Relaxed structures: Pt3Al

The amount of Mg in Pt3Al was varied, by putting it in place of one Al atom in cells of 32 and 16 atoms. In each cell the atoms and the lattice relaxed.

Mg substituting for Al in Pt3Al (I4/mcm), 12.5% Mg, relaxed in r2SCAN:
{"group": "I-4m2", "cell": {"a": 7.752, "c": 15.76}, "sites": [["Al", "2a", 0, 0, 0], ["Al", "2c", 0, 0.5, 0.25], ["Al", "2d", 0, 0.5, 0.75], ["Al", "4e", 0, 0, 0.2513], ["Al", "4f", 0, 0.5, 0.0007], ["Mg", "2b", 0, 0, 0.5], ["Pt", "8g", 0.2469, 0.2469, 0], ["Pt", "8h", 0.2478, 0.2522, 0.75], ["Pt", "8i", 0, 0.2139, 0.8744], ["Pt", "8i", 0, 0.2202, 0.3724], ["Pt", "8i", 0, 0.2843, 0.6239], ["Pt", "8i", 0, 0.2844, 0.1258]]}

Mg substituting for Al in Pt3Al (I4/mcm), 12.5% Mg, relaxed in PBEsol:
{"group": "I-4m2", "cell": {"a": 7.738, "c": 15.598}, "sites": [["Al", "2a", 0, 0, 0], ["Al", "2c", 0, 0.5, 0.25], ["Al", "2d", 0, 0.5, 0.75], ["Al", "4e", 0, 0, 0.2518], ["Al", "4f", 0, 0.5, 0.0005], ["Mg", "2b", 0, 0, 0.5], ["Pt", "8g", 0.2473, 0.2473, 0], ["Pt", "8h", 0.2484, 0.2516, 0.75], ["Pt", "8i", 0, 0.2271, 0.8743], ["Pt", "8i", 0, 0.2329, 0.373], ["Pt", "8i", 0, 0.271, 0.1257], ["Pt", "8i", 0, 0.272, 0.6242]]}

Mg substituting for Al in Pt3Al (I4/mcm), 12.5% Mg, relaxed in HSE06:
{"group": "I-4m2", "cell": {"a": 7.735, "c": 15.697}, "sites": [["Al", "2a", 0, 0, 0], ["Al", "2c", 0, 0.5, 0.25], ["Al", "2d", 0, 0.5, 0.75], ["Al", "4e", 0, 0, 0.2515], ["Al", "4f", 0, 0.5, 0.0006], ["Mg", "2b", 0, 0, 0.5], ["Pt", "8g", 0.2469, 0.2469, 0], ["Pt", "8h", 0.2478, 0.2522, 0.75], ["Pt", "8i", 0, 0.2156, 0.8744], ["Pt", "8i", 0, 0.222, 0.3725], ["Pt", "8i", 0, 0.2826, 0.1259], ["Pt", "8i", 0, 0.2827, 0.624]]}

Mg substituting for Al in Pt3Al (I4/mcm), 25% Mg, relaxed in r2SCAN:
{"group": "P4/mmm", "cell": {"a": 5.517, "c": 7.785}, "sites": [["Al", "1a", 0, 0, 0], ["Al", "1c", 0.5, 0.5, 0], ["Al", "1d", 0.5, 0.5, 0.5], ["Mg", "1b", 0, 0, 0.5], ["Pt", "2e", 0, 0.5, 0.5], ["Pt", "2f", 0, 0.5, 0], ["Pt", "8r", 0.2515, 0.2515, 0.2474]]}

Mg substituting for Al in Pt3Al (I4/mcm), 25% Mg, relaxed in PBEsol:
{"group": "P4/mmm", "cell": {"a": 5.494, "c": 7.754}, "sites": [["Al", "1a", 0, 0, 0], ["Al", "1c", 0.5, 0.5, 0], ["Al", "1d", 0.5, 0.5, 0.5], ["Mg", "1b", 0, 0, 0.5], ["Pt", "2e", 0, 0.5, 0.5], ["Pt", "2f", 0, 0.5, 0], ["Pt", "8r", 0.2514, 0.2514, 0.2475]]}

Mg substituting for Al in Pt3Al (I4/mcm), 25% Mg, relaxed in HSE06:
{"group": "P4/mmm", "cell": {"a": 5.502, "c": 7.764}, "sites": [["Al", "1a", 0, 0, 0], ["Al", "1c", 0.5, 0.5, 0], ["Al", "1d", 0.5, 0.5, 0.5], ["Mg", "1b", 0, 0, 0.5], ["Pt", "2e", 0, 0.5, 0.5], ["Pt", "2f", 0, 0.5, 0], ["Pt", "8r", 0.2515, 0.2515, 0.2474]]}
